Relaxed structures: Co4NiSi5

In Co4NiSi5, every Ni atom was replaced by Ru, Pd or Pt. Each began in the structure of Co4NiSi5, and the atoms and the lattice relaxed within its symmetry.

Co4NiSi5 (P4/m), spin-polarized, relaxed in HISS (doubtful):
{"group": "P4/m", "cell": {"a": 6.197, "c": 2.698}, "sites": [["Co", "4j", 0.1274, 0.2813, 0], ["Ni", "1c", 0.5, 0.5, 0], ["Si", "1b", 0, 0, 0.5], ["Si", "4k", 0.1832, 0.5891, 0.5]]}

Co4NiSi5 (P4/m), spin-polarized, relaxed in HSE06 (doubtful):
{"group": "P4/m", "cell": {"a": 6.256, "c": 2.701}, "sites": [["Co", "4j", 0.1293, 0.2799, 0], ["Ni", "1c", 0.5, 0.5, 0], ["Si", "1b", 0, 0, 0.5], ["Si", "4k", 0.1817, 0.5881, 0.5]]}

Co4RuSi5 (P4/m), relaxed in HISS:
{"group": "P4/m", "cell": {"a": 6.227, "c": 2.69}, "sites": [["Co", "4j", 0.1285, 0.2725, 0], ["Ru", "1c", 0.5, 0.5, 0], ["Si", "1b", 0, 0, 0.5], ["Si", "4k", 0.1771, 0.5875, 0.5]]}

Co4RuSi5 (P4/m), relaxed in HSE06:
{"group": "P4/m", "cell": {"a": 6.272, "c": 2.711}, "sites": [["Co", "4j", 0.1274, 0.2732, 0], ["Ru", "1c", 0.5, 0.5, 0], ["Si", "1b", 0, 0, 0.5], ["Si", "4k", 0.1777, 0.5873, 0.5]]}

Co4PdSi5 (P4/m), spin-polarized, relaxed in HISS (doubtful):
{"group": "P4/m", "cell": {"a": 6.363, "c": 2.705}, "sites": [["Co", "4j", 0.1306, 0.2728, 0], ["Pd", "1c", 0.5, 0.5, 0], ["Si", "1b", 0, 0, 0.5], ["Si", "4k", 0.1634, 0.5941, 0.5]]}

Co4PdSi5 (P4/m), spin-polarized, relaxed in HSE06 (doubtful):
{"group": "P4/m", "cell": {"a": 6.411, "c": 2.714}, "sites": [["Co", "4j", 0.1316, 0.2726, 0], ["Pd", "1c", 0.5, 0.5, 0], ["Si", "1b", 0, 0, 0.5], ["Si", "4k", 0.1633, 0.5933, 0.5]]}

Co4PtSi5 (P4/m), spin-polarized, relaxed in HISS (doubtful):
{"group": "P4/m", "cell": {"a": 6.345, "c": 2.741}, "sites": [["Co", "4j", 0.1264, 0.2749, 0], ["Pt", "1c", 0.5, 0.5, 0], ["Si", "1b", 0, 0, 0.5], ["Si", "4k", 0.1644, 0.596, 0.5]]}

Co4PtSi5 (P4/m), spin-polarized, relaxed in HSE06 (doubtful):
{"group": "P4/m", "cell": {"a": 6.388, "c": 2.755}, "sites": [["Co", "4j", 0.1254, 0.2758, 0], ["Pt", "1c", 0.5, 0.5, 0], ["Si", "1b", 0, 0, 0.5], ["Si", "4k", 0.1654, 0.5957, 0.5]]}
